Relaxed structures: HfZr2TiO8

One point defect at a time was put into HfZr2TiO8: O vacancy (3-fold site); O vacancy (4-fold site); Hf-on-Zr antisite (4-fold site). The perfect cell has 24 atoms. Its lattice was held, and the atoms relaxed.

HfZr2TiO8 (I-4), relaxed in PBEsol (VASP):
{"group": "I-4", "cell": {"a": 5.01, "c": 10.36}, "sites": [["Hf", "2c", 0, 0.5, 0.25], ["O", "8g", 0.2081, 0.7889, 0.1559], ["O", "8g", 0.2222, 0.7763, 0.4063], ["Ti", "2b", 0, 0, 0.5], ["Zr", "2a", 0, 0, 0], ["Zr", "2d", 0, 0.5, 0.75]]}

HfZr2TiO8 (I-4), relaxed in PBE (CP2K):
{"group": "I-4", "cell": {"a": 5.048, "c": 10.53}, "sites": [["Hf", "2d", 0, 0.5, 0.75], ["O", "8g", 0.205, 0.7885, 0.659], ["O", "8g", 0.2213, 0.2261, 0.0909], ["Ti", "2a", 0, 0, 0], ["Zr", "2b", 0, 0, 0.5], ["Zr", "2c", 0, 0.5, 0.25]]}

A neutral O vacancy (3-fold site) in HfZr2TiO8 (I-4), 24-atom cell, relaxed in PBEsol (VASP):
23
Lattice="2.5052 2.5052 -5.1798 2.5052 2.5052 5.1798 5.0105 -5.0105 0" pbc="T T T"
O 3.614 1.415 -4.232
O 6.446 -1.42 -4.105
Zr 5.06 -2.482 -2.561
Hf 7.471 -0.062 -2.543
O 3.559 1.419 -1.616
O 3.897 -1.168 -1.027
O 6.171 1.103 -1.027
O 6.039 -3.696 -0.904
O 8.703 -1.044 -0.919
Ti 5.052 -0.051 -0.067
Zr 2.536 2.469 0.059
O 6.176 -1.126 0.858
O 3.926 1.094 0.976
O 3.581 -1.477 1.571
O 6.487 1.465 1.571
O 1.482 1.48 1.704
O 3.574 3.518 1.69
Zr 2.526 -0.038 2.559
Hf 5.048 2.463 2.556
O 6.035 -1.056 3.534
O 3.872 1.152 3.614
Ti 7.498 -2.497 5.133
Zr 5.025 -0.014 5.148

A neutral O vacancy (4-fold site) in HfZr2TiO8 (I-4), 24-atom cell, relaxed in PBEsol (VASP):
23
Lattice="2.5052 2.5052 -5.1798 2.5052 2.5052 5.1798 5.0105 -5.0105 0" pbc="T T T"
Ti 7.493 -2.48 -5.15
O 6.34 -1.347 -4.225
O 3.6 1.403 -4.147
Zr 4.975 2.512 -2.565
Hf 2.531 0.062 -2.529
O 6.568 -1.553 -1.729
O 3.661 1.36 -1.433
O 3.924 -1.147 -0.993
O 6.176 1.068 -0.99
O 1.156 1.055 -0.942
O 3.943 3.874 -0.937
Zr 7.474 -2.469 0.02
Ti 4.897 0.101 0.034
O 6.114 -1.095 0.944
O 6.473 -3.522 1.639
O 3.596 -1.355 1.556
O 6.325 1.434 1.557
O 3.547 3.494 1.643
Zr 7.472 0.015 2.547
Hf 4.983 -2.461 2.571
O 4.02 1.012 3.453
O 6.087 -1.085 3.572
Zr 4.998 0.004 5.134

A neutral O vacancy (4-fold site) in HfZr2TiO8 (I-4), 24-atom cell, relaxed in PBE (CP2K):
23
Lattice="2.5239 2.5239 -5.265 2.5239 2.5239 5.265 5.0478 -5.0478 0" pbc="T T T"
Ti 7.555 -2.51 -5.245
O 6.382 -1.378 -4.324
O 3.646 1.419 -4.25
Hf 2.549 0.052 -2.568
Zr 5.019 2.527 -2.612
O 6.607 -1.544 -1.777
O 3.665 1.377 -1.5
O 3.938 -1.16 -0.973
O 6.206 1.108 -0.971
O 1.15 1.085 -0.946
O 3.966 3.897 -0.938
Zr 7.527 -2.486 0.014
Ti 4.94 0.09 0.028
O 6.185 -1.092 0.941
O 3.63 -1.391 1.624
O 6.388 1.461 1.628
O 6.527 -3.538 1.684
O 3.586 3.499 1.685
Hf 5.03 -2.491 2.617
Zr 7.533 0.001 2.585
O 4.046 1.032 3.492
O 6.11 -1.086 3.596
Zr 5.035 -0.001 5.224

A neutral Hf-on-Zr antisite (4-fold site) in HfZr2TiO8 (I-4), 24-atom cell, relaxed in PBEsol (VASP):
24
Lattice="2.5052 2.5052 -5.1798 2.5052 2.5052 5.1798 5.0105 -5.0105 0" pbc="T T T"
O 6.407 -1.377 -4.211
O 3.63 1.395 -4.207
Zr 5.01 -2.505 -2.59
Hf 2.505 0 -2.582
O 6.472 -1.445 -1.615
O 3.556 1.455 -1.624
O 3.883 -1.109 -0.97
O 1.128 1.109 -0.97
O 6.121 1.124 -0.972
O 3.9 3.886 -0.972
Zr 2.503 -2.501 0
Ti 5.01 0.003 0
Zr 2.508 2.501 0
Ti 5.011 5.007 0
O 6.119 -1.129 0.968
O 3.886 1.11 0.973
O 3.553 -1.457 1.626
O 1.458 1.457 1.626
O 6.453 1.459 1.613
O 3.568 3.551 1.613
Hf 5.01 -2.505 2.582
Hf 2.505 0 2.59
O 6.054 -1.061 3.565
O 3.96 1.05 3.556

A neutral Hf-on-Zr antisite (4-fold site) in HfZr2TiO8 (I-4), 24-atom cell, relaxed in PBE (CP2K):
24
Lattice="2.5239 2.5239 -5.265 2.5239 2.5239 5.265 5.0478 -5.0478 0" pbc="T T T"
Zr 5.042 0.005 -5.265
O 6.443 -1.389 -4.309
O 3.671 1.412 -4.309
Zr 5.048 -2.524 -2.631
Hf 2.524 0 -2.623
O 6.532 -1.453 -1.673
O 3.574 1.469 -1.69
O 3.913 -1.129 -0.957
O 1.134 1.129 -0.957
O 6.16 1.147 -0.955
O 3.936 3.9 -0.955
Ti 5.047 0.002 0
Zr 2.529 2.519 0
Ti 5.048 5.045 0
O 6.177 -1.135 0.956
O 3.9 1.112 0.956
O 6.518 -3.573 1.69
O 3.577 -1.475 1.69
O 6.499 1.483 1.673
O 3.596 3.565 1.673
Hf 5.048 -2.524 2.622
Hf 2.524 0 2.632
O 6.087 -1.071 3.592
O 3.998 1.055 3.575
